Crystal record: Li3SbO4 (P-43n)

Li3SbO4 was modelled from Ag3AsO4 (P-43n) by replacing As by Sb, then replacing Ag by Li.

We optimised the atoms and lattice with plane-wave r2SCAN in VASP, keeping the symmetry. We then ran the hybrid HSE06 (VASP) on the result. For comparison we relaxed it with PBEsol (Quantum ESPRESSO) and the machine-learned potential MACE-MPA-0.

Computing times, on virtual CPUs of a shared Intel Xeon server
Method | k-points | One run
r2SCAN (VASP) | 5×5×5 | not given
PBEsol (Quantum ESPRESSO) | 5×5×5 | 2.2 min on 2 CPUs
r2SCAN+rVV10 (VASP) | 5×5×5 | not given
HSE06 (VASP) | 3×3×3 | not given
HSE06+BSE (VASP) | 4×4×4 | not given
MACE-MPA-0 | n/a | under 1 s on 1 CPU
One run is the wall time to compute the 16-atom cell from scratch, at fixed geometry with those k-points, plus any analysis of its bands, orbitals and charges, which differs between methods. The time of a method with +BSE in its name includes its semilocal bands and screening, but not the run whose gap it borrows.

Spin-orbit coupling is left out of the properties listed below, though the crystal holds Sb.

data_Li3SbO4
_symmetry_space_group_name_H-M 'P-43n'
_symmetry_Int_Tables_number 218
_cell_length_a 5.593
_cell_length_b 5.593
_cell_length_c 5.593
_cell_angle_alpha 90
_cell_angle_beta 90
_cell_angle_gamma 90
loop_
_atom_site_label
_atom_site_fract_x
_atom_site_fract_y
_atom_site_fract_z
O1 0.1952 0.1952 0.1952
Sb1 0 0 0
Li1 0 0.25 0.5

Li has 4 O at 2.05 Å; Sb has 4 O at 1.89 Å.

Band gap (eV): r2SCAN gives 3.06, HSE06 gives 4.18, PBEsol gives 2.35
Formation energy (eV/atom): r2SCAN gives −1.887, PBEsol gives −1.721, MACE-MPA-0 gives −1.819
Volume per atom (Å³): r2SCAN gives 10.94, PBEsol gives 10.97, MACE-MPA-0 gives 11.65
Bulk modulus (GPa): MACE-MPA-0 gives 50
Harmonic-mean electron mass (m_e): r2SCAN gives 0.536

In r2SCAN the gap is direct; the valence edge is mainly O p; the conduction edge is mainly O p, Sb s and O s. Excitons were added by the Bethe-Salpeter equation (HSE06+BSE, in VASP), on r2SCAN bands moved rigidly to the gap of HSE06. In tests, such excitons' binding energies lay 10 to 90% above those of published calculations. The ions are held still. In a polar crystal their screening weakens the real binding, at times severalfold if it is well under 1 eV. The equation's k-mesh and limited bands can put its refractive index 5% off, or 10% near the absorption edge. HSE06's gap is often 1 to 3 eV too narrow in a wide-gap crystal, and about 1 eV in a thin film, which puts the excitons too low by as much, and an index up to 15% too high. In HSE06+BSE, the lowest direct exciton's binding energy is 0.94 eV and the mean refractive index at 589 nm is 1.95. The binding energy counts from the smallest direct gap, and that exciton is dark or weak.

A sample of this composition has been made, with a cell that fits P2/c (Skakle et al., 1996).

At 0 K, MACE-MPA-0 finds no imaginary vibration at the zone centre.